Tetragonal Mg2Ti3Ag from first principles

This crystal was built from Mg2Sc3Ag (P4/mmm) by replacing Sc by Ti.

We optimised the atoms and lattice with plane-wave r2SCAN in our DFT code, keeping the symmetry. We then ran PBEsol+SOC (VASP) on the result. For comparison we relaxed it with PBEsol (our DFT code) and the machine-learned potential PET-OMat-S.

Computing times, on virtual CPUs of a shared Intel Xeon server
Method | k-points | One run
r2SCAN (our DFT code) | 11×11×4 | 2.1 min on 1 CPU
PBEsol (our DFT code) | 11×11×4 | 55 s on 1 CPU
PBEsol+SOC (VASP) | 11×11×4 | not given
r2SCAN+D3(BJ)-ATM (our DFT code) | 11×11×4 | 92 s on 1 CPU
PET-OMat-S | n/a | under 1 s on 1 CPU
One run is the wall time to compute the 6-atom cell from scratch, at fixed geometry with those k-points, plus any analysis of its bands, orbitals and charges, which differs between methods.

A machine-learned potential finds that this structure, once disturbed, distorts and gains at least 89 meV per atom. r2SCAN tends to overstate a metal's moments. The density of states is a broadened average over interpolated bands, and can be 20% or more from the value at the Fermi level itself. Bulk Mg2Ti3Ag was computed with parallel spins. At its relaxed geometry under PBEsol, one antiparallel start ends within 15 meV per magnetic atom, so the true order is left open. That test may not hold for r2SCAN, which finds much larger moments.

The crystal is tetragonal (P4/mmm). Its primitive cell in extended XYZ format, in Å:
6
Lattice="3.3689 0 0 0 3.3689 0 0 0 9.9007" pbc="T T T"
Mg 1.684 1.684 1.722
Mg 1.684 1.684 8.178
Ti 0 0 0
Ti 0 0 3.457
Ti 0 0 6.444
Ag 1.684 1.684 4.95

Property | Method and value
Formation energy (eV/atom) | PBEsol gives 0.235, PET-OMat-S gives 0.213
Spin moment per atom (μB) | PBEsol gives 0.18, PBEsol+SOC gives 0.23
Volume per atom (Å³) | PBEsol gives 17.83, PET-OMat-S gives 18.41
Density of states at E_F (states/eV per atom) | PBEsol gives 1.10, PBEsol+SOC gives 1.09
Highest phonon at Γ (cm⁻¹) | PBEsol gives 295, PET-OMat-S gives 291

The hybrid HSE06 in our DFT code has no result, as its electronic state failed the program's own checks.

At 0 K, PBEsol finds it unstable against strain. In r2SCAN it is unstable against its elements.